Relaxed structures: Cu2CdSnSe4

One point defect at a time was put into Cu2CdSnSe4: Se vacancy; Sn vacancy; Cd-on-Sn antisite. The perfect cell has 32 atoms. Its lattice was held, and the atoms relaxed.

A neutral Se vacancy in Cu2CdSnSe4 (I-42m), 32-atom cell, relaxed in PBEsol:
31
Lattice="5.8044 5.8044 0 -5.8044 5.8044 0 0 -5.8044 11.3971" pbc="T T T"
Sn 2.869 2.869 0.01
Sn 2.84 8.644 0.019
Cd 0.003 5.808 0.075
Se 1.426 1.426 1.607
Se -1.518 4.286 1.594
Se 4.307 4.307 1.605
Se 1.453 7.258 1.709
Cu -0.151 2.746 2.811
Cu -3.058 5.653 2.811
Cu 2.86 5.685 2.937
Cu -0.119 8.664 2.937
Se 1.275 4.271 4.041
Se -1.534 7.079 4.041
Se -1.402 1.25 4.152
Se -4.554 4.402 4.152
Cd 3.533 3.533 5.121
Cd -2.987 2.817 5.467
Sn -0.004 5.8 5.712
Sn 0.442 0.442 5.965
Se -1.264 -1.263 7.228
Se -1.517 4.287 7.18
Se -4.371 1.433 7.297
Cu 0.003 -2.863 8.43
Cu -2.863 0.003 8.43
Cu 3.287 -0.361 8.937
Cu -0.361 3.287 8.937
Se 4.35 1.529 9.743
Se 1.529 4.35 9.743
Se 1.428 -1.489 9.799
Se -1.489 1.428 9.799
Cd -0.036 5.769 11.347

A neutral Sn vacancy in Cu2CdSnSe4 (I-42m), 32-atom cell, spin-polarized, relaxed in PBEsol:
{"group": "I-4m2", "cell": {"a": 8.209, "c": 22.794}, "sites": [["Cd", "4e", 0, 0, 0.2508], ["Cd", "4f", 0, 0.5, 0.011], ["Cu", "16j", 0.238, 0.2501, 0.1205], ["Se", "8i", 0, 0.2214, 0.0642], ["Se", "8i", 0, 0.2513, 0.5693], ["Se", "8i", 0, 0.2527, 0.8222], ["Se", "8i", 0, 0.2549, 0.3235], ["Sn", "2b", 0, 0, 0.5], ["Sn", "2c", 0, 0.5, 0.25], ["Sn", "2d", 0, 0.5, 0.75]]}

A neutral Cd-on-Sn antisite in Cu2CdSnSe4 (I-42m), 32-atom cell, relaxed in PBEsol:
{"group": "I-4m2", "cell": {"a": 8.209, "c": 22.794}, "sites": [["Cd", "2a", 0, 0, 0], ["Cd", "4e", 0, 0, 0.246], ["Cd", "4f", 0, 0.5, 0.004], ["Cu", "16j", 0.2465, 0.2521, 0.3755], ["Se", "8i", 0, 0.2463, 0.072], ["Se", "8i", 0, 0.2479, 0.5705], ["Se", "8i", 0, 0.2488, 0.3191], ["Se", "8i", 0, 0.2569, 0.8231], ["Sn", "2b", 0, 0, 0.5], ["Sn", "2c", 0, 0.5, 0.25], ["Sn", "2d", 0, 0.5, 0.75]]}
